Ga4Al3NSb6 (R3m)

This crystal was built from Ga4Al3NP6 (R3m; itself made from GaP by substitution) by replacing P by Sb.

Method
We optimised the atoms and lattice with plane-wave r2SCAN in VASP, keeping the symmetry. For comparison we relaxed it with PBEsol (VASP) and the machine-learned potential MACE-MPA-0.

Computing times, on virtual CPUs of a shared Intel Xeon server
Method | k-points | One run
r2SCAN (VASP) | 9×9×9 | 9.3 min on 16 CPUs
PBEsol (VASP) | 9×9×9 | 2.6 min on 16 CPUs
HSE06 (VASP) | 5×5×5 | 3.5 h on 16 CPUs
MACE-MPA-0 | n/a | under 1 s on 1 CPU
One run is the wall time to compute the 14-atom cell from scratch, at fixed geometry with those k-points, plus any analysis of its bands, orbitals and charges, which differs between methods.

A machine-learned potential finds that this structure, once disturbed, distorts and gains at least 133 meV per atom. The density of states is a broadened average over interpolated bands, and can be 20% or more from the value at the Fermi level itself.

Structure
data_Ga4Al3NSb6
_symmetry_space_group_name_H-M 'R3m'
_symmetry_Int_Tables_number 160
_cell_length_a 4.212
_cell_length_b 4.212
_cell_length_c 72.304
_cell_angle_alpha 90
_cell_angle_beta 90
_cell_angle_gamma 120
loop_
_atom_site_label
_atom_site_fract_x
_atom_site_fract_y
_atom_site_fract_z
N1 0 0 0.4634
Al1 0 0 0.0023
Al2 0 0 0.1357
Al3 0 0 0.8525
Sb1 0 0 0.0393
Sb2 0 0 0.7556
Sb3 0 0 0.1726
Sb4 0 0 0.8895
Sb5 0 0 0.6059
Sb6 0 0 0.3222
Ga1 0 0 0.7193
Ga2 0 0 0.4367
Ga3 0 0 0.5693
Ga4 0 0 0.2856

Stability
At 0 K, MACE-MPA-0 finds it unstable, with imaginary vibration at the zone centre (down to 123i cm⁻¹).

Properties
Formation energy (eV/atom): r2SCAN gives −0.089, PBEsol gives 0.007, MACE-MPA-0 gives −0.040
Volume per atom (Å³): r2SCAN gives 26.45, PBEsol gives 26.19, MACE-MPA-0 gives 27.11
Density of states within 0.4 eV of E_F (states/eV per atom): r2SCAN gives 0.08, PBEsol gives 0.11

It has no band gap in r2SCAN.